Crystal record: Co2Ni3Si10 (C2/m)

The starting structure is that of NiSi2 (Fm-3m), with 2/5 of the Ni replaced by Co in one ordered arrangement.

Method
PBE: plane-wave DFT (VASP), gave the structure
PET-OMat-S: machine-learned potential, relaxed for itself

Computing times, on virtual CPUs of a shared server
Method | k-points | One run
PBE (VASP) | 8×8×8 | 2.9 min on 12 CPUs
PET-OMat-S | n/a | under 1 s on 1 CPU
One run is the wall time to compute the 15-atom cell from scratch, at fixed geometry with those k-points, plus any analysis of its bands, orbitals and charges, which differs between methods.

The density of states is a broadened average over interpolated bands, and can be 20% or more from the value at the Fermi level itself. The properties listed below are for a state with no moment on Co or Ni.

Structure
The crystal is monoclinic (C2/m). Its primitive cell in POSCAR format:
Co2Ni3Si10
1.0
-3.8077 0 0
1.9038 6.3185 0.0003
1.9038 1.7081 -8.1275
Si Co Ni
10 2 3
Direct
0.4974 0.7472 0.2477
0.2969 0.644 0.9498
0.7031 0.356 0.0502
0.5026 0.2528 0.7523
0.8977 0.9444 0.8511
0.6992 0.8475 0.551
0.1009 0.5511 0.6506
0.8991 0.4489 0.3494
0.3008 0.1525 0.449
0.1023 0.0556 0.1489
0.301 0.3995 0.2026
0.699 0.6005 0.7974
0.1 0.8022 0.3978
0.5 0 0
0.9 0.1978 0.6022

Properties
Property | PBE | PET-OMat-S
Formation energy (eV/atom) | −0.433 | −0.419
Volume per atom (Å³) | 13.04 | 13.01
Bulk modulus (GPa) | n/a | 149
Density of states within 0.4 eV of E_F (states/eV per atom) | 0.18 | n/a

It has no band gap in PBE, and the states at the Fermi level are mainly Co d, Si p and Ni d. The tight-binding model GFN1-xTB disagrees on the volume per atom, giving 14.31 Å³.

Stability
At 0 K, PET-OMat-S finds no imaginary vibration in a supercell of 60 atoms.